Relaxed structures: MgZnSe2

In MgZnSe2, every Zn atom was replaced by Be or Cd. Each began in the structure of MgZnSe2, and the atoms and the lattice relaxed within its symmetry.

MgBeSe2 (P3m1), relaxed in LDA (ABINIT):
{"group": "P3m1", "cell": {"a": 3.837, "c": 6.485}, "sites": [["Be", "1c", "2/3", "1/3", 0.0087], ["Mg", "1b", "1/3", "2/3", 0.5125], ["Se", "1b", "1/3", "2/3", 0.9049], ["Se", "1c", "2/3", "1/3", 0.3459]]}
